Crystal record: In2Ga5Bi7 (R3m)

In2Ga5Bi7 was modelled from In2Ga5Sb7 (R3m; itself made from GaSb by substitution) by replacing Sb by P, then replacing P by Bi.

We optimised the atoms and lattice with plane-wave r2SCAN in VASP, keeping the symmetry. For comparison we relaxed it with PBEsol (VASP) and the machine-learned potential MACE-MPA-0.

Computing times, on virtual CPUs of a shared Intel Xeon server
Method | k-points | One run
r2SCAN (VASP) | 8×8×8 | 10 min on 16 CPUs
PBEsol (VASP) | 8×8×8 | 4.9 min on 16 CPUs
LAK (VASP) | 8×8×8 | 30 min on 16 CPUs
MS0 (VASP) | 8×8×8 | 16 min on 16 CPUs
MACE-MPA-0 | n/a | under 1 s on 1 CPU
One run is the wall time to compute the 14-atom cell from scratch, at fixed geometry with those k-points, plus any analysis of its bands, orbitals and charges, which differs between methods.

The density of states is a broadened average over interpolated bands, and can be 20% or more from the value at the Fermi level itself.

Trigonal, R3m (No. 160, hexagonal axes), with a = 4.576 Å, c = 78.498 Å
Ga 3a (0, 0, 0.0013), 3a (0, 0, 0.2886), 3a (0, 0, 0.1398), 3a (0, 0, 0.4269), 3a (0, 0, 0.7141)
In 3a (0, 0, 0.5737), 3a (0, 0, 0.8557)
Bi 3a (0, 0, 0.3237), 3a (0, 0, 0.6108), 3a (0, 0, 0.8927), 3a (0, 0, 0.1748), 3a (0, 0, 0.4621), 3a (0, 0, 0.7492), 3a (0, 0, 0.0364)

At 0 K, MACE-MPA-0 finds no imaginary vibration in a supercell of 56 atoms.

Property | Method and value
Formation energy (eV/atom) | r2SCAN gives −0.025, PBEsol gives 0.066, MACE-MPA-0 gives 0.024
Volume per atom (Å³) | r2SCAN gives 33.89, PBEsol gives 33.46, MACE-MPA-0 gives 34.31
Bulk modulus (GPa) | MACE-MPA-0 gives 38
Density of states within 0.4 eV of E_F (states/eV per atom) | r2SCAN gives 0.11, PBEsol gives 0.14

It has no band gap in r2SCAN.